Computed properties of La8AsP2NS3 (C2/m)

This crystal was derived from La8P3NS3 (R-3m) by replacing 33.3% of the P by As in an ordered pattern.

Method
VASP relaxed the cell in r2SCAN, with PBE PAW potentials (N, P, S, As, La), a 520 eV cutoff, Gaussian smearing of 0.1 eV. A copy was also relaxed with PBEsol (Quantum ESPRESSO) and the machine-learned potential PET-OMat-S.

Computing times, on virtual CPUs of a shared AMD EPYC server
Method | k-points | One run
r2SCAN (VASP) | 4×4×4 | not given
PBEsol (Quantum ESPRESSO) | 4×4×4 | 6.3 min on 8 CPUs
PET-OMat-S | n/a | under 1 s on 1 CPU
One run is the wall time to compute the 15-atom cell from scratch, at fixed geometry with those k-points, plus any analysis of its bands, orbitals and charges, which differs between methods.

The formation energy's elemental references include orthorhombic P and the S8 molecule. The density of states is a broadened average over interpolated bands, and can be 20% or more from the value at the Fermi level itself.

Structure
The crystal is monoclinic (C2/m). Its primitive cell in POSCAR format:
La8AsP2NS3
1.0
0.0012 -6.7921 4.8359
-4.1874 -6.7921 -2.419
4.2268 -6.8088 -2.4404
N As P S La
1 1 2 3 8
Direct
0 0 0
0 0 0.5
0.5 0 0
0 0.5 0
0.5 0.5 0
0 0.5 0.5
0.5 0 0.5
0.2516 0.2516 0.2456
0.7484 0.7484 0.7544
0.2309 0.7724 0.2247
0.7691 0.2276 0.7753
0.2294 0.2294 0.7737
0.7706 0.7706 0.2263
0.7724 0.2309 0.2247
0.2276 0.7691 0.7753

Properties
Property | r2SCAN | PBEsol | PET-OMat-S
Formation energy (eV/atom) | −1.898 | −1.683 | −1.677
Volume per atom (Å³) | 27.70 | 26.70 | 27.58
Bulk modulus (GPa) | n/a | n/a | 68
Density of states within 0.4 eV of E_F (states/eV per atom) | 0.60 | 0.61 | n/a

It has no band gap in r2SCAN, and the states at the Fermi level are mainly La d. GAM in the program VASP disagrees on the density of states within 0.4 eV of E_F, giving 1.12 states/eV per atom. The hybrid HSE06 in the program VASP has no result, as it failed a test of convergence.

Stability
At 0 K, PET-OMat-S finds no imaginary vibration at the zone centre.